Relaxed structures: Rb2PbSn2Se4

In Rb2PbSn2Se4, a fraction x of the Sn atoms was replaced by Ge. Every composition used one cell of 9 atoms with 2 of these sites, and the atoms and the lattice relaxed.

Rb2PbSnGeSe4 (Cm), relaxed in PBEsol (VASP):
{"group": "Cm", "cell": {"a": 17.382, "b": 4.08, "c": 8.699, "beta": 117.87}, "sites": [["Ge", "2a", 0.197, 0.5, 0.0541], ["Pb", "2a", 0.5, 0.5, 0.9988], ["Rb", "2a", 0.1172, 0, 0.5342], ["Rb", "2a", 0.382, 0.5, 0.4568], ["Se", "2a", 0.0516, 0.5, 0.7987], ["Se", "2a", 0.1928, 0, 0.2417], ["Se", "2a", 0.3064, 0.5, 0.7467], ["Se", "2a", 0.4571, 0, 0.2139], ["Sn", "2a", 0.296, 0, 0.9552]]}

Rb2PbSnGeSe4 (Cm), relaxed in r2SCAN (VASP):
{"group": "Cm", "cell": {"a": 17.654, "b": 4.124, "c": 8.811, "beta": 118.14}, "sites": [["Ge", "2a", 0.1965, 0.5, 0.0545], ["Pb", "2a", 0.0005, 0, 0.9995], ["Rb", "2a", 0.1167, 0, 0.5327], ["Rb", "2a", 0.3819, 0.5, 0.4577], ["Se", "2a", 0.0527, 0.5, 0.8023], ["Se", "2a", 0.1922, 0, 0.2398], ["Se", "2a", 0.3071, 0.5, 0.749], ["Se", "2a", 0.4557, 0, 0.211], ["Sn", "2a", 0.2967, 0, 0.9534]]}

Rb2PbGe2Se4 (C2/m), relaxed in PBEsol (VASP):
{"group": "C2/m", "cell": {"a": 17.104, "b": 3.98, "c": 8.641, "beta": 117.76}, "sites": [["Ge", "4i", 0.2033, 0.5, 0.0471], ["Pb", "2a", 0, 0, 0], ["Rb", "4i", 0.1182, 0, 0.5359], ["Se", "4i", 0.0532, 0.5, 0.7961], ["Se", "4i", 0.1955, 0, 0.2413]]}

Rb2PbGe2Se4 (C2/m), relaxed in r2SCAN (VASP):
{"group": "C2/m", "cell": {"a": 17.406, "b": 4.026, "c": 8.74, "beta": 118.11}, "sites": [["Ge", "4i", 0.2017, 0.5, 0.048], ["Pb", "2a", 0, 0, 0], ["Rb", "4i", 0.1182, 0, 0.5362], ["Se", "4i", 0.0537, 0.5, 0.7987], ["Se", "4i", 0.1946, 0, 0.2397]]}
